Relaxed structures: TiNbRu2

One point defect at a time was put into TiNbRu2: Ti vacancy; Ru vacancy. The perfect cell has 32 atoms. Its lattice was held, and the atoms relaxed.

A neutral Ti vacancy in TiNbRu2 (P4/mmm), 32-atom cell, relaxed in PBEsol (VASP):
{"group": "I4/mmm", "cell": {"a": 8.746, "c": 12.39}, "sites": [["Nb", "8f", 0.25, 0.25, 0.25], ["Nb", "8h", 0.2433, 0.2433, 0.5], ["Ru", "16n", 0, 0.248, 0.1235], ["Ru", "16n", 0, 0.2501, 0.3748], ["Ti", "2a", 0, 0, 0], ["Ti", "4c", 0, 0.5, 0], ["Ti", "4d", 0, 0.5, 0.25], ["Ti", "4e", 0, 0, 0.2557]]}

A neutral Ru vacancy in TiNbRu2 (P4/mmm), 32-atom cell, relaxed in PBEsol (VASP):
{"group": "Immm", "cell": {"a": 8.746, "b": 8.746, "c": 12.39}, "sites": [["Nb", "8m", 0.239, 0, 0.1196], ["Nb", "8m", 0.2487, 0.5, 0.1267], ["Ru", "2b", 0, 0.5, 0.5], ["Ru", "2c", 0, 0, 0.5], ["Ru", "2d", 0, 0.5, 0], ["Ru", "4i", 0, 0, 0.2525], ["Ru", "4j", 0, 0.5, 0.2518], ["Ru", "8k", 0.25, 0.25, 0.25], ["Ru", "8n", 0.2471, 0.2467, 0.5], ["Ti", "8l", 0, 0.2445, 0.1218], ["Ti", "8l", 0, 0.2532, 0.3743]]}
